Relaxed structures: HfTiO4

In HfTiO4, every Ti atom was replaced by Si, Zr or Sn. Each began in the structure of HfTiO4, and the atoms and the lattice relaxed within its symmetry.

HfSiO4 (P-4m2), unstable to distortion according to a learned potential, relaxed in PBEsol (VASP):
{"group": "P-4m2", "cell": {"a": 3.315, "c": 5.384}, "sites": [["Hf", "1a", 0, 0, 0], ["O", "2g", 0, 0.5, 0.1862], ["O", "2g", 0, 0.5, 0.6398], ["Si", "1c", 0.5, 0.5, 0.5]]}

HfSiO4 (P-4m2), held on the lattice of HfTiO4, relaxed in PBEsol (VASP):
{"group": "P-4m2", "cell": {"a": 3.467, "c": 5.112}, "sites": [["Hf", "1a", 0, 0, 0], ["O", "2g", 0, 0.5, 0.185], ["O", "2g", 0, 0.5, 0.6521], ["Si", "1c", 0.5, 0.5, 0.5]]}
